Computed properties of RbCuSe (P63/mmc)

This crystal was built from KCuSe (P63/mmc) by replacing K by Rb.

The geometry is from HSE06 (VASP, 500 eV cutoff) under symmetry constraints. Single-point runs followed with r2SCAN+D3(BJ) (GPAW). Values from r2SCAN (VASP) and the machine-learned potential PET-OMat-S follow a separate relaxation.

Computing times, on virtual CPUs of a shared AMD EPYC server
Method | k-points | One run
HSE06 (VASP) | 4×4×2 | not given
r2SCAN (VASP) | 8×8×3 | not given
r2SCAN+D3(BJ) (GPAW) | 8×8×3 | 2.6 min on 2 CPUs
OFR2 (VASP) | 8×8×3 | not given
HSE12 (VASP) | 4×4×2 | not given
PET-OMat-S | n/a | under 1 s on 1 CPU
One run is the wall time to compute the 6-atom cell from scratch, at fixed geometry with those k-points, plus any analysis of its bands, orbitals and charges, which differs between methods. Semilocal runs correct the energies, forces and stresses of HSE06 (VASP) and HSE12 (VASP) for a coarse k-mesh, and a single run's time leaves them out.

The HSE06 k-mesh is coarse, which can put its gap about 0.05 eV off.

Hexagonal, P63/mmc (No. 194), with a = 4.223 Å, c = 10.303 Å
Rb 2a (0, 0, 0)
Cu 2c (1/3, 2/3, 1/4)
Se 2d (2/3, 1/3, 1/4)

Property | Method and value
Band gap (eV) | HSE06 gives 1.28, r2SCAN gives 0.53, r2SCAN+D3(BJ) gives 0.50
Formation energy (eV/atom) | HSE06 gives −0.815, r2SCAN gives −0.790, PET-OMat-S gives −0.650
Volume per atom (Å³) | HSE06 gives 26.52, r2SCAN gives 26.12, PET-OMat-S gives 26.66
Bulk modulus (GPa) | PET-OMat-S gives 33
Harmonic-mean electron mass (m_e) | r2SCAN gives 0.116
Harmonic-mean hole mass (m_e) | r2SCAN gives 0.21
Shear modulus (GPa) | PET-OMat-S gives 20
Debye temperature from elasticity (K) | PET-OMat-S gives 225
Highest TO phonon at Γ (cm⁻¹) | r2SCAN gives 182, PET-OMat-S gives 166

In HSE06 the gap is direct; the valence edge is mainly Cu d and Se p. All-electron PBEsol in the program FLEUR disagrees on the band gap, giving 0.07 eV. The hybrid HSE12 in the program VASP disagrees on the band gap, giving 1.66 eV.

At 0 K, PBEsol in the program VASP finds a vibration that is very soft or unstable, though r2SCAN finds no imaginary vibration at the zone centre.